Relaxed structures: Ga4PAs3

In Ga4PAs3, every Ga atom was replaced by Al or In. Each began in the structure of Ga4PAs3, and the atoms and the lattice relaxed within its symmetry.

Ga4PAs3 (I-42m), relaxed in WC (GPAW):
{"group": "I-42m", "cell": {"a": 5.637, "c": 11.271}, "sites": [["As", "2b", 0, 0, 0.5], ["As", "4d", 0, 0.5, 0.25], ["Ga", "8i", 0.244, 0.244, 0.8771], ["P", "2a", 0, 0, 0]]}

Al4PAs3 (I-42m), relaxed in WC (GPAW):
{"group": "I-42m", "cell": {"a": 5.629, "c": 11.255}, "sites": [["Al", "8i", 0.2439, 0.2439, 0.8772], ["As", "2b", 0, 0, 0.5], ["As", "4d", 0, 0.5, 0.25], ["P", "2a", 0, 0, 0]]}

In4PAs3 (I-42m), relaxed in WC (GPAW):
{"group": "I-42m", "cell": {"a": 6.026, "c": 12.052}, "sites": [["As", "2b", 0, 0, 0.5], ["As", "4d", 0, 0.5, 0.25], ["In", "8i", 0.2443, 0.2443, 0.8771], ["P", "2a", 0, 0, 0]]}

Al4PAs3 (I-42m), held on the lattice of Ga4PAs3, relaxed in PBE (VASP):
{"group": "I-42m", "cell": {"a": 5.685, "c": 11.369}, "sites": [["Al", "8i", 0.2437, 0.2437, 0.8773], ["As", "2b", 0, 0, 0.5], ["As", "4d", 0, 0.5, 0.25], ["P", "2a", 0, 0, 0]]}

Al4PAs3 (I-42m), held on the lattice of Ga4PAs3, relaxed in WC (GPAW):
{"group": "I-42m", "cell": {"a": 5.637, "c": 11.271}, "sites": [["Al", "8i", 0.2439, 0.2439, 0.8772], ["As", "2b", 0, 0, 0.5], ["As", "4d", 0, 0.5, 0.25], ["P", "2a", 0, 0, 0]]}
